Computed properties of Ag2SnSTeSe (Cc)

Ag2SnSTeSe was modelled from Ag2SnSSe2 (Cmc21) by replacing 50% of the Se by Te in an ordered pattern.

How was it computed?
The geometry is from r2SCAN (our DFT code, 500 eV cutoff) under symmetry constraints. Single-point runs followed with the hybrid HSE06 (VASP). Values from PBEsol (our DFT code) follow a separate relaxation.

Computing times, on virtual CPUs of a shared AMD EPYC server
Method | k-points | One run
r2SCAN (our DFT code) | 4×4×4 | 2.1 min on 1 CPU
PBEsol (our DFT code) | 4×4×4 | 79 s on 1 CPU
TPSS (VASP) | 4×4×4 | not given
HSE06 (VASP) | 2×2×2 | not given
HISS (our DFT code) | 3×3×3 | 1.7 min on 2 CPUs
One run is the wall time to compute the 12-atom cell from scratch, at fixed geometry with those k-points, plus any analysis of its bands, orbitals and charges, which differs between methods. Semilocal runs correct the energies, forces and stresses of HISS (our DFT code) for a coarse k-mesh, and a single run's time leaves them out.

Spin-orbit coupling is left out of the properties listed below, though the crystal holds Te. The formation energy's elemental references include the S8 molecule.

Where are the atoms?
The crystal is monoclinic (Cc). Its primitive cell in extended XYZ format, in Å:
12
Lattice="6.5425 -3.7221 0.0204 6.5425 3.7221 0.0204 0.0227 0 6.9838" pbc="T T T"
S 6.474 1.121 1.041
S 6.485 -1.121 4.533
Te 8.795 2.382 4.375
Te 8.784 -2.382 0.883
Se 4.392 -2.398 0.82
Se 4.403 2.398 4.312
Ag 8.509 2.387 0.146
Ag 4.643 -2.56 3.439
Ag 4.654 2.56 6.931
Ag 8.52 -2.387 3.638
Sn 6.486 1.203 3.589
Sn 6.474 -1.203 0.097

Sn has 2 S at 2.51 to 2.55, 1 Se at 2.51 and 1 Te at 2.71 Å.

What does the calculation predict?
Property | Method and value
Band gap (eV) | r2SCAN gives 0.24, HSE06 gives 0.75, PBEsol gives 0.00
Formation energy (eV/atom) | r2SCAN gives −0.246, PBEsol gives −0.155
Volume per atom (Å³) | r2SCAN gives 28.34, PBEsol gives 27.33
Bulk modulus (GPa) | PBEsol gives 50
Shear modulus (GPa) | PBEsol gives 13
Debye temperature from elasticity (K) | PBEsol gives 168

The hybrid HISS in our DFT code disagrees on the band gap, giving 1.23 eV.

What is known of its stability?
At 0 K, r2SCAN finds no imaginary vibration at the zone centre.